BaLa5Te8 (I-4)

BaLa5Te8 was built from CaLa5S8 (I-4) by replacing Ca by Ba, then replacing S by Te.

Structure relaxed by r2SCAN in a DFT program. Relaxed separately: the hybrid HSE06 and PBEsol.

Computing times, on virtual CPUs of a shared AMD EPYC server
Method | k-points | One run
r2SCAN | 5×5×5 | 92 s on 2 CPUs
PBEsol | 5×5×5 | 1.8 min on 1 CPU
r2SCAN+D4 | 5×5×5 | 2 min on 1 CPU
HSE06 | 5×5×5 | 81 s on 16 CPUs
One run is the wall time to compute the 14-atom cell from scratch, at fixed geometry with those k-points, plus any analysis of its bands, orbitals and charges, which differs between methods.

HSE06 tends to make a metal's bands too wide and its moments too large, so a GGA is often nearer to measurement. The density of states is a broadened average over interpolated bands, and can be 20% or more from the value at the Fermi level itself.

Property | Method and value
Formation energy (eV/atom) | r2SCAN gives −1.901, HSE06 gives −1.873, PBEsol gives −1.648
Volume per atom (Å³) | r2SCAN gives 33.83, HSE06 gives 33.16, PBEsol gives 31.82
Bulk modulus (GPa) | r2SCAN gives 48, PBEsol gives 54
Density of states within 0.4 eV of E_F (states/eV per atom) | r2SCAN gives 0.75, HSE06 gives 0.49, PBEsol gives 0.65
Shear modulus (GPa) | r2SCAN gives 24, PBEsol gives 29
Debye temperature from elasticity (K) | r2SCAN gives 198, PBEsol gives 215

It has no band gap in r2SCAN, and the states at the Fermi level are mainly La d and La f. It has none in HSE06 either.

At 0 K, PBEsol finds no imaginary vibration at the zone centre.

The crystal is tetragonal (I-4). Its primitive cell in extended XYZ format, in Å:
14
Lattice="-4.9188 4.9188 4.8946 4.9188 -4.9188 4.8946 4.9188 4.9188 -4.8946" pbc="T T T"
Te 4.151 -1.642 5.396
Te 1.642 4.151 4.394
Te 0.768 6.561 0.501
Te 3.276 0.768 -0.501
Te -0.731 1.761 6.778
Te 3.158 4.188 -1.883
Te 5.65 3.158 1.883
Te 1.761 0.731 3.011
Ba 0 0 0
La 4.919 0 2.447
La -1.243 2.476 3.648
La 2.443 3.676 1.246
La 6.162 2.443 -1.246
La 2.476 1.243 6.141